Monoclinic Ti2Ta3VC4 from first principles

Ti2Ta3VC4 was modelled from HfTa2C2 (Immm) by replacing Hf by Ti, then replacing 25% of the Ta by V in an ordered pattern.

How was it computed?
r2SCAN: meta-GGA DFT, gave the structure
HSE06: hybrid DFT, relaxed for itself
PBEsol: plane-wave DFT, relaxed for itself

Computing times, on virtual CPUs of a shared AMD EPYC server
Method | k-points | One run
r2SCAN | 7×7×6 | 1.9 min on 1 CPU
PBEsol | 7×7×6 | 68 s on 1 CPU
r2SCAN+SOC | 7×7×6 | 2 min on 2 CPUs
HSE06 | 7×7×6 | 93 s on 6 CPUs
One run is the wall time to compute the 10-atom cell from scratch, at fixed geometry with those k-points, plus any analysis of its bands, orbitals and charges, which differs between methods.

The formation energy's elemental references include diamond-cubic C. HSE06 tends to make a metal's bands too wide and its moments too large, so a GGA is often nearer to measurement. The density of states is a broadened average over interpolated bands, and can be 20% or more from the value at the Fermi level itself.

Where are the atoms?
data_Ti2Ta3VC4
_symmetry_space_group_name_H-M 'C2'
_symmetry_Int_Tables_number 5
_cell_length_a 5.289
_cell_length_b 9.29
_cell_length_c 5.289
_cell_angle_alpha 90
_cell_angle_beta 108.26
_cell_angle_gamma 90
loop_
_atom_site_label
_atom_site_fract_x
_atom_site_fract_y
_atom_site_fract_z
C1 0.2522 0.1654 0.253
C2 0.2567 0.3375 0.7424
Ti1 0 0.0006 0
Ti2 0 0.5002 0.5
V1 0 0.809 0.5
Ta1 0 0.3245 0
Ta2 0 0.6793 0
Ta3 0 0.1805 0.5

What is known of its stability?
At 0 K, r2SCAN finds no imaginary vibration at the zone centre. Its r2SCAN energy of mixing from TiTa2C2 and TiV2C2 in the Immm structure is +16 meV/atom.

What does the calculation predict?
Property | r2SCAN | HSE06 | PBEsol
Formation energy (eV/atom) | −0.759 | −0.772 | −0.701
Volume per atom (Å³) | 12.34 | 12.19 | 12.11
Bulk modulus (GPa) | n/a | n/a | 223
Density of states within 0.4 eV of E_F (states/eV per atom) | 0.44 | 0.33 | 0.46
Shear modulus (GPa) | n/a | n/a | 130

It has no band gap in r2SCAN, and the states at the Fermi level are mainly Ta d, Ti d and V d. It has none in HSE06 either.